Hexagonal ZrPdGa from first principles

This crystal was built from ZrCuGa (P63/mmc) by replacing Cu by Pd.

How was it computed?
We optimised the atoms and lattice with plane-wave r2SCAN in our DFT code, keeping the symmetry. For comparison we relaxed it with the hybrid HSE06 (our DFT code), PBEsol (our DFT code) and the hybrid HISS+SOC (our DFT code).

Computing times, on virtual CPUs of a shared AMD EPYC server
Method | k-points | One run
r2SCAN (our DFT code) | 11×11×7 | 40 s on 1 CPU
r2SCAN (VASP) | 11×11×7 | not given
PBEsol (our DFT code) | 11×11×7 | 28 s on 1 CPU
revTPSS (VASP) | 11×11×7 | not given
OFR2 (VASP) | 11×11×7 | not given
HSE06 (our DFT code) | 9×9×6 | 41 s on 6 CPUs
HISS+SOC (our DFT code) | 9×9×6 | 2.1 min on 16 CPUs
PBEsol+DMFT (w2dynamics) | 12×12×8 | not given
One run is the wall time to compute the 6-atom cell from scratch, at fixed geometry with those k-points, plus any analysis of its bands, orbitals and charges, which differs between methods. DMFT's k-points and times are for primitive cells, which can have fewer atoms, and one run covers its bands and all the iterations of its loop.

HSE06 tends to make a metal's bands too wide and its moments too large, so a GGA is often nearer to measurement. HISS+SOC tends to make a metal's bands too wide and its moments too large, so a GGA is often nearer to measurement. HISS is a doubly range-separated hybrid on PBE, with exact exchange only at middle range. The density of states is a broadened average over interpolated bands, and can be 20% or more from the value at the Fermi level itself.

Where are the atoms?
{"space_group": "P63/mmc (No. 194)", "abc_angstrom": [4.511, 4.511, 5.786], "angles": [90, 90, 120], "sites": [["Pd", "2c", 0.3333, 0.6667, 0.25], ["Ga", "2d", 0.6667, 0.3333, 0.25], ["Zr", "2a", 0, 0, 0]]}

What does the calculation predict?
Property | r2SCAN | HSE06 | PBEsol | HISS+SOC
Formation energy (eV/atom) | −0.777 | −0.853 | −0.789 | n/a
Volume per atom (Å³) | 17.00 | 17.05 | 16.56 | 17.00
Bulk modulus (GPa) | n/a | 136 | 146 | n/a
Density of states at E_F (states/eV per atom) | 0.51 | 0.45 | 0.51 | 0.44
Shear modulus (GPa) | n/a | n/a | 55 | n/a
Debye temperature from elasticity (K) | n/a | n/a | 326 | n/a
Highest phonon at Γ (cm⁻¹) | n/a | 256 | 254 | n/a

It has no band gap in r2SCAN. It has none in HSE06 or HISS+SOC either. Dynamical mean-field theory (PBEsol+DMFT in w2dynamics; U = 5.1 eV and J = 0.7 eV on Pd d) describes the paramagnet at 600 K. Such results depend on U and J. The paramagnet is a Fermi liquid. It has a mass enhancement of 1.0 and no large unscreened d moment.

What has been measured?
A sample of this composition has been made, with a cell that fits Pnma (Demchyna et al., 2006).

What is known of its stability?
At 0 K, PBEsol finds no imaginary vibration at the zone centre.